BaRuIn3 (Pm-3m)

The starting structure is a calculated one from the Alexandria database (agm002580039).

The geometry is from r2SCAN (our DFT code, 500 eV cutoff) under symmetry constraints. Values from the hybrid HSE06 (our DFT code) follow a separate relaxation.

Computing times, on virtual CPUs of a shared AMD EPYC server
Method | k-points | One run
r2SCAN (our DFT code) | 7×7×7 | 29 s on 1 CPU
r2SCAN (our DFT code, second run) | 7×7×7 | 15 s on 1 CPU
HSE06 (our DFT code) | 6×6×6 | 27 s on 4 CPUs
PBEsol+DMFT (w2dynamics) | 10×10×10 | not given
One run is the wall time to compute the 5-atom cell from scratch, at fixed geometry with those k-points, plus any analysis of its bands, orbitals and charges, which differs between methods. DMFT's k-points and times are for primitive cells, which can have fewer atoms, and one run covers its bands and all the iterations of its loop.

The plasma energy is the unscreened one, from the bands' slopes on the Fermi surface, which was sampled on a fine grid of its own, and not on the k-mesh. It is not the plasmon's energy, which is shifted by transitions between bands. Among metals that have been measured, Drude fits to optical data mostly come within 10% of such values for simple and noble metals. They are up to about 40% lower for transition metals and their compounds, and lower still for strongly correlated ones. The product ρλ of resistivity and mean free path follows from the Fermi surface alone, which was sampled on a fine grid of its own, and not on the k-mesh. It assumes one mean free path λ for all electrons, and gives neither ρ nor λ by itself. The smaller it is, the less resistivity a thin film's or wire's surfaces add. As a guide to real films it is rough: among metals that have been measured, fits to resistivity against thickness match it for some, and are larger for most, at times tenfold. HSE06 tends to make a metal's bands too wide and its moments too large, so a GGA is often nearer to measurement.

data_BaRuIn3
_symmetry_space_group_name_H-M 'Pm-3m'
_symmetry_Int_Tables_number 221
_cell_length_a 5.185
_cell_length_b 5.185
_cell_length_c 5.185
_cell_angle_alpha 90
_cell_angle_beta 90
_cell_angle_gamma 90
loop_
_atom_site_label
_atom_site_fract_x
_atom_site_fract_y
_atom_site_fract_z
Ru1 0.5 0.5 0.5
In1 0 0.5 0.5
Ba1 0 0 0

Property | Method and value
Formation energy (eV/atom) | r2SCAN gives −0.394, HSE06 gives −0.384
Volume per atom (Å³) | r2SCAN gives 27.88, HSE06 gives 27.67
Drude plasma energy (mean over directions), in eV | r2SCAN gives 2.77
Resistivity times mean free path, ρλ (mean over directions), in 10⁻¹⁶ Ω m² | r2SCAN gives 23.9

It has no band gap in r2SCAN. It has none in HSE06 either. AM05 in the program VASP disagrees on the formation energy, giving −0.254 eV/atom. SOGGA in the program VASP disagrees on the formation energy, giving −0.255 eV/atom. Dynamical mean-field theory (PBEsol+DMFT in w2dynamics; U = 4.7 eV and J = 0.62 eV on Ru d) describes the paramagnet at 600 K. Such results depend on U and J. The paramagnet is a Fermi liquid. It has a mass enhancement of 1.1 and no large unscreened d moment.

At 0 K, PBEsol in our DFT code finds an imaginary vibration in a supercell of 40 atoms, which may only come from too few k-points, though PBEsol in the program Quantum ESPRESSO finds no imaginary vibration at the zone centre.